Relaxed structures: WMoNi2

In WMoNi2, every Ni atom was replaced by Al, Rh or Pt. Each began in the structure of WMoNi2, and the atoms and the lattice relaxed within its symmetry.

WMoNi2 (Pm), relaxed in PBEsol (our DFT code):
{"group": "Pm", "cell": {"a": 2.585, "b": 4.178, "c": 4.777, "beta": 96.36}, "sites": [["Mo", "1b", 0.2332, 0.5, 0.6686], ["Ni", "1a", 0.6518, 0, 0.4748], ["Ni", "1b", 0.6288, 0.5, 0.1952], ["W", "1a", 0.0423, 0, 0.0004]]}

WMoAl2 (Pm), relaxed in PBEsol (our DFT code):
{"group": "Pm", "cell": {"a": 2.719, "b": 4.447, "c": 4.99, "beta": 97.0}, "sites": [["Al", "1a", 0.6022, 0, 0.4726], ["Al", "1b", 0.6756, 0.5, 0.1965], ["Mo", "1b", 0.2239, 0.5, 0.6986], ["W", "1a", 0.0544, 0, 0.9713]]}

WMoAl2 (Pm), relaxed in TM (VASP):
{"group": "Pm", "cell": {"a": 2.724, "b": 4.451, "c": 4.994, "beta": 97.11}, "sites": [["Al", "1a", 0.6051, 0, 0.4718], ["Al", "1b", 0.673, 0.5, 0.1971], ["Mo", "1b", 0.2264, 0.5, 0.6977], ["W", "1a", 0.0515, 0, 0.9724]]}

WMoRh2 (Pmm2), relaxed in TM (VASP):
{"group": "Pmm2", "cell": {"a": 2.74, "b": 4.422, "c": 4.806}, "sites": [["Mo", "1b", 0, 0.5, 0.6625], ["Rh", "1c", 0.5, 0, 0.5083], ["Rh", "1d", 0.5, 0.5, 0.1623], ["W", "1a", 0, 0, 0.0059]]}

WMoPt2 (Pmm2), relaxed in TM (VASP):
{"group": "Pmm2", "cell": {"a": 2.73, "b": 4.476, "c": 4.935}, "sites": [["Mo", "1b", 0, 0.5, 0.6704], ["Pt", "1c", 0.5, 0, 0.4981], ["Pt", "1d", 0.5, 0.5, 0.1728], ["W", "1a", 0, 0, 0.9976]]}

WMoAl2 (Pm), held on the lattice of WMoNi2, relaxed in r2SCAN (our DFT code):
{"group": "Pm", "cell": {"a": 2.594, "b": 4.209, "c": 4.776, "beta": 95.74}, "sites": [["Al", "1a", 0.6103, 0, 0.4724], ["Al", "1b", 0.6653, 0.5, 0.1975], ["Mo", "1b", 0.2272, 0.5, 0.6926], ["W", "1a", 0.0532, 0, 0.9765]]}

WMoAl2 (Pm), held on the lattice of WMoNi2, relaxed in PBEsol (our DFT code):
{"group": "Pm", "cell": {"a": 2.584, "b": 4.177, "c": 4.78, "beta": 96.42}, "sites": [["Al", "1a", 0.6121, 0, 0.4728], ["Al", "1b", 0.6635, 0.5, 0.1973], ["Mo", "1b", 0.2273, 0.5, 0.6918], ["W", "1a", 0.0531, 0, 0.9771]]}

WMoAl2 (Pm), held on the lattice of WMoNi2, relaxed in TM (VASP):
{"group": "Pm", "cell": {"a": 2.596, "b": 4.183, "c": 4.806, "beta": 96.76}, "sites": [["Al", "1a", 0.6136, 0, 0.472], ["Al", "1b", 0.6622, 0.5, 0.1979], ["Mo", "1b", 0.2306, 0.5, 0.6915], ["W", "1a", 0.0496, 0, 0.9777]]}
